Relaxed structures from a DFT study of P on F's site in MgF2 (P42/mnm)

They can include metastable forms and reference structures, such as a clean host or a free molecule. Learned potentials proposed many of the starting structures, and made any amorphous part.

A periodic cell (F127Mg64P, charge +2), relaxed in r2SCAN:
192
Lattice="-9.2388 -9.2388 0 9.2388 -9.2388 0 0 -9.2388 12.1788" pbc="T T T"
F -1.375 -15.373 0
Mg 0.021 -13.9 0
Mg -4.62 -13.843 0
F -3.204 -12.468 -0.001
F 1.414 -12.512 0
F 5.961 -12.505 0
F -1.362 -10.679 0.001
F 3.249 -10.707 0
Mg 0.021 -9.253 0
Mg 7.679 -9.01 0.001
F -3.205 -7.834 0
F 1.431 -7.849 -0.001
F -6.046 -6.09 0
F 3.26 -6.04 0
Mg 0.027 -4.641 0
F 1.395 -3.153 -0.001
F -8.074 -9.92 1.291
F 0.919 -14.878 1.503
F -3.721 -14.718 1.516
F -5.508 -12.986 1.53
F -0.901 -13.029 1.517
F 3.692 -13.011 1.525
Mg 6.897 -11.688 1.547
Mg -6.82 -11.617 1.519
Mg -2.274 -11.573 1.524
Mg 2.314 -11.582 1.524
F -3.679 -10.167 1.527
F 0.943 -10.167 1.511
F 5.673 -10.075 1.452
F -5.509 -8.35 1.519
F -0.893 -8.346 1.51
F 3.74 -8.34 1.516
Mg -2.28 -6.938 1.518
Mg 2.325 -6.933 1.522
F -3.718 -5.554 1.528
F 0.965 -5.504 1.516
F -0.913 -3.766 1.518
Mg 2.446 -16.121 1.615
Mg -2.354 -16 1.653
F -1.157 -17.559 1.767
F 1.384 -17.096 3.001
F -3.205 -12.468 3.042
F 1.426 -12.484 3.04
F -7.87 -12.375 2.994
F -1.364 -10.668 3.034
F 3.28 -10.666 3.011
F 7.908 -10.69 2.989
F -6.019 -10.633 3.022
Mg 0.02 -9.248 3.021
F -3.212 -7.839 3.029
F 1.418 -7.842 3.03
F -1.377 -6.021 3.029
F 3.251 -6.031 3.038
Mg 0.026 -4.629 3.043
F -3.29 -16.984 3.093
F 3.249 -15.263 3.12
F -1.386 -15.226 3.129
Mg 0.035 -13.864 3.067
Mg 4.636 -13.866 3.068
Mg -4.618 -13.849 3.08
F 6.003 -12.456 3.072
Mg -4.578 -9.258 3.053
Mg 4.641 -9.228 3.055
Mg -0.078 -18.424 3.164
F 0.94 -10.153 4.536
F 5.583 -10.128 4.547
F -0.904 -8.34 4.531
Mg -2.293 -6.93 4.54
F 0.91 -19.357 4.566
F -0.944 -17.556 4.648
F 3.704 -17.596 4.552
Mg 2.319 -16.194 4.612
Mg -2.33 -16.142 4.64
F 0.933 -14.789 4.575
F 5.551 -14.763 4.57
F -3.702 -14.739 4.587
F -0.879 -12.951 4.576
F -5.546 -12.937 4.563
F 3.715 -12.948 4.566
F 8.351 -12.946 4.551
Mg -2.285 -11.56 4.562
Mg 6.955 -11.555 4.581
Mg -6.931 -11.532 4.574
Mg 2.334 -11.545 4.56
F -3.687 -10.161 4.568
F 3.709 -8.353 4.572
Mg 2.327 -6.936 4.553
F 0.951 -5.51 4.552
Mg 0.011 -9.245 6.029
F 1.406 -21.683 6.088
F -1.373 -19.887 6.091
Mg -4.604 -18.487 6.09
Mg 0.009 -18.484 6.149
F -3.231 -17.07 6.129
F 1.4 -17.088 6.107
F -6.001 -15.268 6.074
F -1.38 -15.253 6.126
F 3.239 -15.27 6.104
Mg -9.217 -13.859 6.078
Mg 0.022 -13.86 6.101
Mg -4.62 -13.844 6.097
Mg 4.62 -13.846 6.08
F -3.21 -12.45 6.087
F 1.407 -12.445 6.089
F 6.027 -12.449 6.089
F -6.003 -10.64 6.089
F -1.369 -10.649 6.087
F 3.237 -10.642 6.087
Mg -4.602 -9.249 6.087
F -3.229 -7.831 6.05
F 1.401 -7.847 6.069
F -1.381 -6.013 6.051
Mg 6.911 -16.142 7.539
F -0.94 -8.316 7.531
F -0.882 -22.189 7.602
Mg -2.287 -20.798 7.615
Mg 2.332 -20.783 7.616
F -3.691 -19.4 7.61
F 0.938 -19.392 7.641
F -5.539 -17.598 7.626
F -0.905 -17.578 7.647
F 3.709 -17.593 7.605
Mg -6.921 -16.192 7.567
Mg -2.295 -16.168 7.638
Mg 2.327 -16.178 7.625
F -8.31 -14.791 7.603
F -3.689 -14.762 7.607
F 0.951 -14.752 7.627
F 5.538 -14.739 7.59
F -0.889 -12.95 7.627
F -5.524 -12.945 7.611
F 3.693 -12.941 7.614
Mg -2.283 -11.557 7.595
Mg 2.309 -11.534 7.604
F -3.655 -10.13 7.629
F 0.914 -10.117 7.61
Mg -0.076 -9.19 9.015
Mg 0.033 -23.102 9.11
F -3.206 -21.707 9.137
F 1.424 -21.723 9.137
F -1.368 -19.905 9.143
Mg -4.583 -18.498 9.126
Mg 4.64 -18.47 9.122
F -3.216 -17.08 9.146
F 1.417 -17.082 9.148
F 5.948 -16.986 9.083
F -5.992 -15.262 9.059
F -1.377 -15.261 9.15
F 3.253 -15.273 9.139
F 7.849 -15.225 9.054
Mg -4.606 -13.866 9.11
Mg 0.025 -13.87 9.136
Mg 4.622 -13.851 9.098
F -3.235 -12.458 9.104
F 3.277 -19.904 9.166
Mg 0.017 -18.487 9.157
F -7.857 -17.096 9.178
F 1.366 -12.376 9.182
F -1.33 -10.694 9.186
F 3.22 -10.637 9.156
F 8.079 -17.564 10.41
Mg 6.881 -16.005 10.527
F -3.677 -19.404 10.649
Mg -6.795 -16.122 10.564
F -3.719 -14.793 10.649
F 3.729 -12.99 10.648
Mg -2.344 -11.688 10.63
F 0.918 -24.114 10.676
F -0.899 -22.262 10.661
F 3.692 -22.249 10.653
Mg -2.275 -20.809 10.655
Mg 2.312 -20.821 10.654
F 0.94 -19.407 10.667
F 5.669 -19.317 10.722
F -5.508 -17.585 10.657
F -0.895 -17.585 10.669
F 3.74 -17.579 10.66
Mg -2.283 -16.179 10.66
Mg 2.326 -16.172 10.655
F 0.965 -14.743 10.662
F 5.517 -14.718 10.663
F -0.915 -13.007 10.661
Mg 2.417 -11.621 10.657
F 1.156 -9.925 10.878
F -5.933 -19.924 12.175
Mg -4.543 -18.493 12.176
Mg 4.53 -18.508 12.177
P -8.316 -18.069 12.174
F 6.107 -17.118 12.175
F -1.377 -15.268 12.177
Mg -4.635 -13.909 12.177
F -1.417 -10.853 12.177

A periodic cell (F127Mg64P, charge +4), relaxed in r2SCAN:
192
Lattice="-9.2388 -9.2388 0 9.2388 -9.2388 0 0 -9.2388 12.1788" pbc="T T T"
F -1.337 -15.215 0.038
F 1.411 -12.48 0.017
F 7.707 -10.716 0.044
Mg 4.613 -9.215 0
F 1.365 -7.797 0.009
F 3.223 -5.993 0.014
F 6.143 -7.866 0.057
F -5.916 -6.103 0.058
F -3.479 -7.675 0.195
P 1.069 -16.641 1.294
F -0.481 -17.139 1.456
Mg -2.436 -16.005 1.522
F -3.735 -14.675 1.519
F -0.848 -13.001 1.529
F 3.681 -12.959 1.518
F -5.56 -12.946 1.51
Mg -6.915 -11.596 1.512
Mg -2.281 -11.56 1.52
Mg 6.784 -11.63 1.523
Mg 2.313 -11.496 1.52
F -3.689 -10.162 1.517
F 5.493 -10.156 1.521
F 0.914 -10.137 1.515
F -8.374 -9.968 1.483
F -5.668 -8.576 1.51
F -0.943 -8.367 1.515
F 3.73 -8.286 1.517
Mg -4.884 -6.897 1.52
Mg -2.095 -6.862 1.516
Mg 2.298 -6.896 1.516
F 0.887 -5.46 1.512
F -3.694 -5.422 1.51
F -1.006 -3.739 1.513
F 0.873 -15.09 1.568
F 1.366 -17.023 2.817
F -3.477 -7.679 2.827
F -3.106 -17.1 2.977
F 3.351 -15.321 2.979
F -1.346 -15.235 3.01
F 1.406 -12.482 3.017
F -3.205 -12.438 3.046
F -7.979 -12.282 3.024
F -6.052 -10.691 3.043
F -1.367 -10.677 3.037
F 7.757 -10.694 2.976
F 3.229 -10.648 3.048
Mg 0.013 -9.239 3.038
Mg 4.611 -9.213 3.037
F 1.365 -7.799 3.02
F 3.217 -5.988 3.018
Mg -0.018 -4.577 3.047
Mg -4.627 -13.835 3.053
Mg 4.559 -13.704 3.131
F 5.962 -12.43 3.089
Mg -4.619 -9.397 3.081
F -1.41 -6.006 3.079
Mg -0.008 -18.874 3.241
Mg -0.088 -13.711 3.182
F -0.805 -17.598 4.457
F 3.673 -17.573 4.494
F -3.66 -14.767 4.522
F 0.962 -14.765 4.487
F -5.524 -12.954 4.545
F 0.901 -10.127 4.546
F 5.544 -10.112 4.542
F -0.993 -8.324 4.5
F 3.725 -8.289 4.534
Mg 2.31 -6.895 4.528
F 0.928 -5.459 4.529
Mg -2.279 -16.179 4.563
F 5.496 -14.728 4.557
F 3.644 -12.953 4.634
F 8.304 -12.911 4.552
Mg -6.89 -11.594 4.624
Mg -2.305 -11.514 4.597
Mg 2.294 -11.505 4.581
Mg 6.884 -11.54 4.607
F -3.671 -10.096 4.582
Mg -2.33 -6.872 4.604
F 1.04 -19.362 4.688
Mg 2.459 -16.036 4.667
F -0.931 -12.922 4.671
F -1.36 -19.829 6.042
F -5.991 -15.244 6.036
Mg -0.006 -9.201 6.049
F 1.378 -7.799 6.03
Mg 0.001 -23.073 6.072
F 1.396 -21.679 6.105
Mg 4.624 -18.458 6.124
Mg -4.616 -18.448 6.066
F -3.182 -17.073 6.059
F 1.433 -17.001 6.054
F 5.985 -17.028 6.074
F -1.331 -15.29 6.051
F 7.845 -15.237 6.085
Mg -4.585 -13.851 6.063
Mg 0.023 -13.856 6.145
F -3.227 -12.412 6.086
F 1.395 -12.446 6.078
F 6.015 -12.419 6.107
F -5.972 -10.638 6.09
F -1.386 -10.598 6.091
F 3.236 -10.618 6.071
Mg 0.038 -18.412 6.161
F 3.285 -15.223 6.172
Mg 4.651 -13.813 6.156
Mg -6.918 -16.149 7.528
F -0.914 -22.176 7.588
Mg 2.323 -20.763 7.621
Mg -2.285 -20.747 7.608
F -3.676 -19.341 7.582
F 0.94 -19.338 7.642
F -5.538 -17.551 7.589
F -0.904 -17.531 7.634
F 3.705 -17.549 7.622
Mg 6.943 -16.151 7.622
Mg -2.301 -16.147 7.594
F -8.312 -14.759 7.582
F 0.926 -14.757 7.633
F -3.662 -14.738 7.567
F 5.581 -14.742 7.641
F -5.524 -12.927 7.564
F -0.914 -12.93 7.625
F 3.718 -12.937 7.646
Mg -2.281 -11.499 7.604
Mg 2.329 -11.529 7.587
F -3.673 -10.095 7.632
F 0.948 -10.097 7.568
F -0.894 -8.291 7.583
Mg 2.317 -16.151 7.669
F -5.952 -15.212 9.02
Mg -4.588 -13.808 9.049
Mg 0.057 -9.169 9.046
Mg 0.02 -23.096 9.066
F -3.227 -21.66 9.127
F 1.399 -21.698 9.141
F 3.236 -19.856 9.138
F -1.39 -19.843 9.124
Mg -4.615 -18.463 9.085
Mg 4.623 -18.442 9.146
F -7.798 -16.992 9.149
F -3.268 -17.024 9.139
F -1.402 -15.235 9.133
Mg 4.657 -13.864 9.148
Mg -0.002 -13.836 9.138
F -3.226 -12.419 9.096
F 1.397 -12.441 9.104
F 3.278 -10.649 9.116
Mg -0.011 -18.44 9.16
F 6.083 -17.084 9.168
F 1.376 -17.038 9.176
F 3.248 -15.251 9.166
F 7.926 -15.305 9.173
F -1.356 -10.578 9.196
F -0.925 -22.168 10.54
Mg -6.754 -16.031 10.519
F 1.074 -10.125 10.497
F 3.639 -22.196 10.578
Mg -2.307 -20.758 10.616
Mg 2.297 -20.737 10.631
F -3.67 -19.334 10.627
Mg -2.339 -16.118 10.611
Mg -2.383 -11.557 10.604
Mg 2.367 -11.61 10.576
F 0.901 -19.364 10.664
F 5.533 -19.357 10.668
F -5.583 -17.58 10.724
F -1.001 -17.57 10.71
F 3.727 -17.53 10.681
Mg 6.98 -16.183 10.668
Mg 2.312 -16.136 10.676
F 5.589 -14.773 10.694
F -3.761 -14.734 10.656
F 0.928 -14.695 10.678
F 3.72 -12.971 10.664
F -0.943 -12.911 10.659
F 0.963 -24.051 10.792
F 8.515 -17.584 10.812
Mg -0.02 -9.757 11.931
Mg -0.093 -22.922 12.048
Mg 4.548 -22.948 12.085
F 5.95 -21.679 12.133
Mg -4.617 -18.638 12.131
F -1.412 -15.247 12.128
F -3.201 -21.679 12.167
F -6.045 -19.939 12.157
F -1.363 -19.925 12.177
F 3.232 -19.89 12.168
Mg 0.011 -18.477 12.172
Mg -0.022 -13.821 12.16
Mg 4.618 -13.841 12.16
F 1.25 -12.273 12.17

A periodic cell (F51Mg26P, charge +4), relaxed in r2SCAN:
78
Lattice="9.2388 0 -3.0447 0 4.6194 -9.1341 4.6194 9.2388 0" pbc="T T T"
F 10.366 13.144 -10.805
F 8.226 5.511 -10.705
F 10.25 8.288 -10.718
Mg 7.037 7.164 -10.615
F 8.424 10.043 -10.603
Mg 11.601 11.384 -10.636
P 1.748 4.566 -9.155
Mg 4.933 4.806 -9.188
F 10.641 6.024 -9.243
F 6.082 6.262 -9.15
F 12.514 12.468 -9.228
F 7.631 12.745 -9.191
Mg 9.138 4.753 -9.073
F 3.245 7.72 -9.142
F 7.999 7.849 -9.088
Mg 4.643 9.198 -9.129
Mg 9.427 9.153 -9.115
F 6.085 10.677 -9.126
F 10.627 10.687 -9.139
F 5.701 13.025 -7.931
F 3.601 5.457 -7.76
F 5.537 3.758 -7.703
F 12.902 10.167 -7.651
F 8.286 5.572 -7.573
Mg 7.015 7.043 -7.557
F 10.302 8.322 -7.565
F 5.655 8.455 -7.594
F 3.685 9.982 -7.598
F 8.477 10.057 -7.631
Mg 11.569 11.592 -7.645
Mg 2.482 7.079 -7.473
Mg 6.999 11.15 -7.476
F 3.177 3.168 -6.225
F 7.893 3.242 -6.157
F 5.944 6.105 -6.157
Mg 4.6 4.611 -6.143
Mg 9.223 4.662 -6.088
F 10.604 6.047 -6.072
Mg 9.388 9.229 -6.062
F 10.669 10.707 -6.086
F 3.35 7.779 -5.962
F 7.956 7.853 -6.008
Mg 4.65 9.207 -6.032
F 5.912 10.683 -6.03
Mg 6.951 2.491 -4.65
Mg 2.268 2.348 -4.588
F 10.191 3.721 -4.578
F 0.917 3.786 -4.607
F 5.546 3.781 -4.636
F 3.639 5.439 -4.624
Mg 11.572 6.766 -4.569
Mg 6.893 6.941 -4.616
F 8.294 10.131 -4.625
F 8.288 5.52 -4.535
Mg 2.353 6.873 -4.514
F 5.578 8.416 -4.471
F 12.838 10.132 -4.522
F 10.4 8.493 -4.351
F 3.325 3.162 -3.16
F 7.897 3.231 -3.081
Mg 4.605 4.614 -3.119
Mg 9.287 4.61 -3.074
F 5.898 6.058 -3.141
Mg 9.018 9.264 -3.073
Mg 4.491 9.352 -3.088
F 6 1.502 -3.021
F 10.604 6.031 -3.029
F 12.579 7.586 -3.029
Mg 11.898 9.311 -3.048
F 1.399 1.403 -2.935
F 3.315 7.777 -2.938
F 7.795 7.764 -2.923
Mg 2.421 2.505 -1.651
Mg 6.942 6.523 -1.67
F 5.633 3.862 -1.554
F 3.647 0.877 -1.46
F 3.668 5.367 -1.526
F 5.657 8.383 -1.221

A periodic cell (F127Mg64P, charge +4), relaxed in r2SCAN:
192
Lattice="-9.2388 -9.2388 0 9.2388 -9.2388 0 0 -9.2388 12.1788" pbc="T T T"
F -1.368 -15.268 0.004
Mg -4.514 -13.929 0.003
Mg 4.6 -13.877 0.004
Mg -0.007 -13.813 0.004
F -3.205 -12.458 0.003
F 1.398 -12.461 0.003
F 5.986 -12.48 0.004
F 3.268 -10.704 0.004
F -1.429 -10.615 0.003
Mg 0.008 -9.227 0.002
Mg 4.438 -9.202 0.003
Mg 7.256 -9.21 0.005
Mg -4.404 -9.127 0.001
F 1.423 -7.809 0.004
F 6.027 -7.751 0.005
F -3.206 -7.723 0.003
F -6.088 -6.114 0.004
F 3.296 -6.056 0.003
F -1.368 -6.025 0.004
Mg 0.019 -4.684 0.004
F 1.468 -3.179 0.004
F -1.273 -1.675 0.008
F -8.201 -10.088 1.208
F 5.801 -9.993 1.333
F -5.689 -8.376 1.417
F -1 -17.62 1.468
F 0.903 -14.796 1.502
F -5.446 -13 1.483
F -0.919 -12.972 1.536
F 3.659 -13.031 1.527
Mg 2.301 -11.563 1.528
Mg -2.296 -11.549 1.53
F -3.795 -10.166 1.494
F 0.937 -10.134 1.509
F -0.924 -8.325 1.507
Mg -2.288 -6.904 1.542
Mg 2.329 -6.919 1.535
F -3.729 -5.523 1.532
F 1.016 -5.435 1.537
F -0.875 -3.793 1.539
Mg -2.255 -16.016 1.61
F -3.658 -14.74 1.559
Mg 6.95 -11.719 1.557
F 3.731 -8.339 1.557
Mg 2.411 -15.964 1.688
Mg -6.943 -11.95 1.704
F 1.368 -17.088 2.934
F -6.13 -10.676 2.932
F -3.175 -17.049 3.036
F 1.411 -12.453 3.037
F -3.23 -12.435 3.038
F 3.316 -10.661 2.987
F 7.902 -10.66 2.972
F -1.409 -10.627 3.028
Mg -0.002 -9.227 3.025
F -3.303 -7.843 2.99
F 1.389 -7.804 3.025
F 3.251 -6.004 3.035
Mg -0.139 -18.357 3.145
F -1.333 -15.268 3.113
Mg -4.578 -13.862 3.09
Mg 0.01 -13.821 3.075
Mg 4.635 -13.829 3.09
F 5.992 -12.415 3.059
Mg -4.652 -9.289 3.068
Mg 4.661 -9.21 3.075
F -1.41 -6.051 3.051
Mg -0.032 -4.698 3.11
F 3.275 -15.257 3.182
F -7.963 -12.457 3.167
F 0.891 -19.319 4.53
F 3.64 -17.625 4.537
F -5.562 -12.913 4.532
Mg 2.323 -11.526 4.541
F 0.933 -10.129 4.527
F -0.944 -8.341 4.534
Mg 2.298 -16.183 4.645
Mg -2.335 -16.134 4.636
F 0.923 -14.779 4.559
F -3.698 -14.74 4.587
F 5.548 -14.74 4.577
F 8.293 -12.97 4.573
F -0.92 -12.945 4.57
F 3.705 -12.926 4.578
Mg -6.969 -11.51 4.64
Mg -2.305 -11.536 4.567
Mg 6.945 -11.546 4.599
F -3.741 -10.162 4.559
F 5.584 -10.116 4.551
F 3.718 -8.33 4.556
Mg -2.345 -6.948 4.557
Mg 2.321 -6.928 4.552
F 0.924 -5.533 4.594
F -0.96 -17.539 4.651
Mg -0.003 -9.236 6.033
Mg -0.007 -23.097 6.103
F 1.373 -21.667 6.125
F -1.381 -19.878 6.099
F 3.213 -19.858 6.112
Mg 4.616 -18.479 6.095
F -3.265 -17.065 6.12
F 1.389 -17.085 6.121
F 5.975 -17.067 6.066
F -6.001 -15.264 6.068
F -1.398 -15.262 6.128
F 3.236 -15.265 6.117
Mg -0.006 -13.856 6.083
Mg -4.633 -13.828 6.09
Mg 4.604 -13.831 6.094
F -3.24 -12.424 6.083
F 1.374 -12.426 6.059
F 5.998 -12.426 6.103
F -1.381 -10.637 6.088
F 3.214 -10.619 6.072
Mg 4.616 -9.24 6.088
F 1.392 -7.846 6.063
F -1.4 -6.024 6.057
Mg -0.004 -18.475 6.152
Mg -6.94 -16.183 7.539
Mg 6.905 -16.135 7.55
Mg 2.272 -11.509 7.545
F -0.956 -8.297 7.536
F -0.92 -22.185 7.616
Mg -2.306 -20.777 7.619
Mg 2.323 -20.766 7.644
F -3.74 -19.401 7.625
F -5.598 -17.625 7.646
F 3.716 -17.569 7.624
Mg -2.343 -16.183 7.628
Mg 2.318 -16.166 7.632
F -8.315 -14.78 7.627
F 0.923 -14.771 7.592
F -3.688 -14.735 7.607
F 5.541 -14.742 7.596
F -0.945 -12.967 7.613
F -5.531 -12.924 7.607
Mg -2.295 -11.543 7.587
F -3.657 -10.114 7.635
F 0.934 -19.367 7.658
F -0.943 -17.579 7.652
F 3.678 -12.914 7.652
F 0.891 -10.081 7.655
F -5.963 -15.253 9.002
F 1.281 -12.456 9.02
Mg -0.137 -9.119 9.042
Mg 0.011 -23.061 9.111
F -3.229 -21.677 9.147
F 1.412 -21.694 9.15
Mg -4.649 -18.523 9.115
Mg 4.657 -18.444 9.108
F 6.063 -17.05 9.149
F -1.408 -15.287 9.136
F 7.905 -15.267 9.073
F 3.253 -15.247 9.149
Mg -0.03 -13.933 9.078
Mg 4.662 -13.865 9.095
Mg -4.601 -13.827 9.095
F -3.245 -12.412 9.129
F -1.408 -19.865 9.156
F 3.315 -19.898 9.198
Mg 0 -18.465 9.162
F -3.299 -17.08 9.192
F 1.39 -17.044 9.16
F -1.338 -10.658 9.215
F -7.867 -17.089 9.251
F 3.111 -10.673 9.252
Mg -6.825 -15.964 10.498
Mg 2.298 -11.947 10.483
F 3.732 -17.579 10.629
Mg -2.287 -16.142 10.643
Mg 6.983 -16.018 10.576
F 1.016 -14.674 10.649
F 5.58 -14.741 10.627
F -0.872 -13.029 10.649
Mg -2.287 -11.718 10.632
F 0.903 -24.037 10.686
F 3.661 -22.269 10.659
F -0.919 -22.212 10.651
Mg -2.296 -20.789 10.654
Mg 2.302 -20.802 10.658
F -3.793 -19.406 10.688
F 0.937 -19.374 10.676
F -0.924 -17.563 10.677
F 8.238 -17.62 10.719
Mg 2.329 -16.159 10.65
F -3.727 -14.761 10.653
F 3.792 -13.002 10.7
F -5.672 -17.605 10.755
F 5.806 -19.235 10.864
F 1.025 -10.093 10.967
F -6.273 -19.58 12.167
P -7.532 -18.517 12.173

A periodic cell (F51Mg26P, charge +4), relaxed in r2SCAN:
78
Lattice="9.2388 0 -3.0447 0 4.6194 -9.1341 4.6194 9.2388 0" pbc="T T T"
Mg 6.892 6.879 -10.653
F 9.894 8.122 -10.661
Mg 11.618 8.798 -10.661
Mg 11.46 11.531 -10.653
F 10.086 12.828 -10.732
F 8.489 5.406 -10.65
F 8.3 10.168 -10.611
F 10.777 10.276 -9.295
Mg 4.734 4.517 -9.239
Mg 4.816 9.221 -9.192
F 12.328 12.363 -9.157
F 6.077 5.894 -9.122
F 7.744 7.775 -9.137
F 3.187 7.879 -9.093
Mg 9.106 9.119 -9.116
F 6.077 10.688 -9.07
F 7.834 12.531 -9.107
Mg 8.964 4.493 -8.951
P 1.799 5.557 -7.855
F 5.472 3.635 -7.655
F 10.162 8.184 -7.661
F 3.368 5.401 -7.578
F 8.375 5.582 -7.556
Mg 6.929 6.906 -7.567
F 5.542 8.301 -7.621
F 3.77 10.108 -7.616
F 8.478 10.079 -7.591
F 13.044 10.147 -7.638
Mg 7.162 11.41 -7.608
Mg 11.545 11.409 -7.591
F 1.329 4.031 -7.522
F 1.479 5.942 -6.343
F 7.758 3.304 -6.184
F 10.744 5.932 -6.166
F 6.088 10.696 -6.15
F 3.3 3.224 -6.114
Mg 9.279 4.584 -6.061
F 6.011 5.975 -6.104
F 7.811 7.846 -6.072
F 3.225 7.948 -6.114
Mg 9.312 9.107 -6.064
F 10.676 10.546 -6.088
Mg 4.778 4.499 -5.998
Mg 4.818 9.233 -6.039
F 8.424 1.167 -4.795
F 3.763 5.571 -4.65
Mg 2.383 2.311 -4.595
Mg 6.918 2.359 -4.649
F 0.894 3.684 -4.626
F 8.375 5.546 -4.565
Mg 11.506 6.729 -4.578
F 8.443 10.169 -4.586
F 10.118 3.62 -4.511
F 5.543 3.661 -4.476
Mg 6.951 6.91 -4.547
Mg 2.51 7.058 -4.473
F 10.126 8.138 -4.522
F 5.553 8.285 -4.531
Mg 13.051 9.296 -3.327
F 6.379 1.052 -3.083
F 3.232 3.324 -3.137
Mg 4.636 4.674 -3.052
Mg 9.213 9.196 -3.088
F 1.556 1.399 -3.043
F 7.755 3.145 -3.042
Mg 9.04 4.569 -3.042
F 6.019 6.044 -2.997
F 12.342 7.63 -3.031
F 7.761 7.898 -3.001
Mg 4.755 9.283 -3.049
F 10.753 5.632 -2.858
F 3.279 7.886 -2.881
Mg 2.458 2.453 -1.629
F 5.495 3.6 -1.572
F 3.785 0.971 -1.482
F 3.753 5.472 -1.476
Mg 6.863 7.017 -1.494
F 5.41 8.508 -1.27
